KNaS2O5 (P21/m)

KNaS2O5 was modelled from K2S2O5 (P21/m) by replacing 50% of the K by Na in an ordered pattern.

PBEsol: plane-wave DFT (our DFT code), gave the structure
HSE06: hybrid DFT (VASP), at the PBEsol geometry
r2SCAN: meta-GGA DFT (our DFT code), relaxed for itself

Computing times, on virtual CPUs of a shared AMD EPYC server
Method | k-points | One run
PBEsol (our DFT code) | 3×4×3 | 35 s on 1 CPU
r2SCAN (our DFT code) | 3×4×3 | 24 s on 1 CPU
rMGGAC (VASP) | 3×4×3 | not given
HSE06 (VASP) | 2×2×2 | not given
HISS (our DFT code) | 2×2×2 | 60 s on 1 CPU
One run is the wall time to compute the 18-atom cell from scratch, at fixed geometry with those k-points, plus any analysis of its bands, orbitals and charges, which differs between methods.

An atom moved by 1.0 Å as the cell relaxed, so its bonds may not be those that it was built with. The cell's proportions changed by 35% as it relaxed. The formation energy's elemental references include the S8 molecule.

Band gap (eV): PBEsol gives 3.51, HSE06 gives 4.89, r2SCAN gives 4.01
Formation energy (eV/atom): PBEsol gives −1.598, r2SCAN gives −1.636
Volume per atom (Å³): PBEsol gives 18.13, r2SCAN gives 17.90
Bulk modulus (GPa): PBEsol gives 14, r2SCAN gives 15

In PBEsol the valence edge is mainly O p and S p. The machine-learned potential MACE-MPA-0 has no result, as it relaxes the crystal to another structure.

At 0 K, PBEsol finds a vibration that is very soft or unstable.

The crystal is monoclinic (P21/m). Its primitive cell in extended XYZ format, in Å:
18
Lattice="6.2623 0 -0.3795 0 5.9598 0 -1.7291 0 8.8497" pbc="T T T"
O -0.79 4.47 5.326
O 5.323 1.49 3.144
O -0.609 3.247 7.474
O 5.142 2.713 0.997
O 5.142 0.267 0.997
O -0.609 5.692 7.474
O 2.332 0.255 2.7
O 2.202 5.705 5.77
O 2.202 3.234 5.77
O 2.332 2.725 2.7
S -0.285 4.47 6.708
S 4.819 1.49 1.762
S 1.942 4.47 6.609
S 2.591 1.49 1.861
K 0.814 4.47 1.169
K 3.719 1.49 7.301
Na 3.415 4.47 3.899
Na 1.118 1.49 4.571